Relaxed structures: Co2PtNi

In Co2PtNi, every Pt atom was replaced by Ag or Ir. Each began in the structure of Co2PtNi, and the atoms and the lattice relaxed within its symmetry.

Co2PtNi (P4/mmm), spin-polarized, relaxed in SOGGA11 (VASP):
{"group": "P4/mmm", "cell": {"a": 3.671, "c": 3.739}, "sites": [["Co", "2e", 0, 0.5, 0.5], ["Ni", "1a", 0, 0, 0], ["Pt", "1c", 0.5, 0.5, 0]]}

Co2AgNi (P4/mmm), spin-polarized, relaxed in SOGGA11 (VASP):
{"group": "P4/mmm", "cell": {"a": 3.702, "c": 3.879}, "sites": [["Ag", "1c", 0.5, 0.5, 0], ["Co", "2e", 0, 0.5, 0.5], ["Ni", "1a", 0, 0, 0]]}

Co2IrNi (P4/mmm), spin-polarized, relaxed in PBEsol (VASP):
{"group": "P4/mmm", "cell": {"a": 3.574, "c": 3.57}, "sites": [["Co", "2e", 0, 0.5, 0.5], ["Ir", "1c", 0.5, 0.5, 0], ["Ni", "1a", 0, 0, 0]]}

Co2IrNi (P4/mmm), spin-polarized, relaxed in SOGGA11 (VASP):
{"group": "P4/mmm", "cell": {"a": 3.668, "c": 3.653}, "sites": [["Co", "2e", 0, 0.5, 0.5], ["Ir", "1c", 0.5, 0.5, 0], ["Ni", "1a", 0, 0, 0]]}
